Pd9Pb2Ge (P-3m1)

Pd9Pb2Ge was built from Pd3Sn (Pm-3m) by replacing 66.7% of the Sn by Pb in an ordered pattern, then replacing Sn by Ge.

r2SCAN: meta-GGA DFT (VASP), gave the structure
PBEsol: plane-wave DFT (VASP), relaxed for itself
PET-OMat-S: machine-learned potential, relaxed for itself

Computing times, on virtual CPUs of a shared Intel Xeon server
Method | k-points | One run
r2SCAN (VASP) | 6×6×5 | 4.5 min on 2 CPUs
PBEsol (VASP) | 6×6×5 | 2.7 min on 2 CPUs
mBEEF (VASP) | 6×6×5 | 5.1 min on 2 CPUs
PET-OMat-S | n/a | under 1 s on 1 CPU
One run is the wall time to compute the 12-atom cell from scratch, at fixed geometry with those k-points, plus any analysis of its bands, orbitals and charges, which differs between methods.

The density of states is a broadened average over interpolated bands, and can be 20% or more from the value at the Fermi level itself.

The crystal is trigonal (P-3m1). Its primitive cell in POSCAR format:
Pd9Pb2Ge
1.0
4.0299 0 4.0299
0 4.0299 4.0299
-4.0055 -4.0055 4.0055
Pd Pb Ge
9 2 1
Direct
0.993 0.5035 0.9901
0.3403 0.8298 0.3432
0.6667 0.1667 0.6667
0.5035 0.993 0.9901
0.8298 0.3403 0.3432
0.1667 0.6667 0.6667
0.1667 0.1667 0.6667
0.5035 0.5035 0.9901
0.8298 0.8298 0.3432
0 0 0.0069
0.3333 0.3333 0.3264
0.6667 0.6667 0.6667

At 0 K, PET-OMat-S finds it unstable, with imaginary vibration at the zone centre (down to 38i cm⁻¹).

Formation energy (eV/atom): r2SCAN gives −0.310, PBEsol gives −0.320, PET-OMat-S gives −0.302
Volume per atom (Å³): r2SCAN gives 16.26, PBEsol gives 15.82, PET-OMat-S gives 16.68
Bulk modulus (GPa): PET-OMat-S gives 134
Density of states within 0.4 eV of E_F (states/eV per atom): r2SCAN gives 0.45, PBEsol gives 0.44

It has no band gap in r2SCAN, and the states at the Fermi level are mainly Pd d.